Crystal record: SrZnSn3 (I4mm)

SrZnSn3 was derived from SrAlSn3 (Fmm2) by replacing Al by Zn.

Structure relaxed by PBEsol in our DFT code. Relaxed separately: the machine-learned potential PET-OMAD-S.

Computing times, on virtual CPUs of a shared AMD EPYC server
Method | k-points | One run
PBEsol (our DFT code) | 8×8×8 | 39 s on 1 CPU
r2SCAN (our DFT code) | 8×8×8 | 54 s on 1 CPU
HSE06 (our DFT code) | 7×7×7 | 40 s on 6 CPUs
PET-OMAD-S | n/a | under 1 s on 1 CPU
One run is the wall time to compute the 5-atom cell from scratch, at fixed geometry with those k-points, plus any analysis of its bands, orbitals and charges, which differs between methods.

PBEsol: This metal's shear constants change too much with the k-mesh or smearing to give. The plasma energy is the unscreened one, from the bands' slopes on the Fermi surface, which was sampled on a fine grid of its own, and not on the k-mesh. It is not the plasmon's energy, which is shifted by transitions between bands. Among metals that have been measured, Drude fits to optical data mostly come within 10% of such values for simple and noble metals. They are up to about 40% lower for transition metals and their compounds, and lower still for strongly correlated ones. The mean over directions is a root mean square, and can be far from the value in any one direction: here the values in the basal plane and along c differ by a factor of up to 2.8. The product ρλ of resistivity and mean free path follows from the Fermi surface alone, which was sampled on a fine grid of its own, and not on the k-mesh. It assumes one mean free path λ for all electrons, and gives neither ρ nor λ by itself. The smaller it is, the less resistivity a thin film's or wire's surfaces add. As a guide to real films it is rough: among metals that have been measured, fits to resistivity against thickness match it for some, and are larger for most, at times tenfold. The mean over directions is a harmonic one, and can be far from the value in any one direction: here the values in the basal plane and along c differ by a factor of up to 5.5.

data_SrZnSn3
_symmetry_space_group_name_H-M 'I4mm'
_symmetry_Int_Tables_number 107
_cell_length_a 5.084
_cell_length_b 5.084
_cell_length_c 10.44
_cell_angle_alpha 90
_cell_angle_beta 90
_cell_angle_gamma 90
loop_
_atom_site_label
_atom_site_fract_x
_atom_site_fract_y
_atom_site_fract_z
Zn1 0 0 0.6479
Sr1 0 0 0.9977
Sn1 0 0 0.397
Sn2 0 0.5 0.2473

At 0 K, PET-OMAD-S finds no imaginary vibration in a supercell of 40 atoms.

Property | Method and value
Formation energy (eV/atom) | PBEsol gives −0.325, PET-OMAD-S gives −0.336
Volume per atom (Å³) | PBEsol gives 26.99, PET-OMAD-S gives 26.93
Drude plasma energy (mean over directions), in eV | PBEsol gives 6.09
Resistivity times mean free path, ρλ (mean over directions), in 10⁻¹⁶ Ω m² | PBEsol gives 14.3

It has no band gap in PBEsol, and the states at the Fermi level are mainly Sn p. It has none in HSE06 either. SOGGA11 in the program VASP disagrees on the volume per atom, giving 29.64 Å³. Local-orbital rev-vdW-DF2 in the program CP2K disagrees on the volume per atom, giving 29.03 Å³.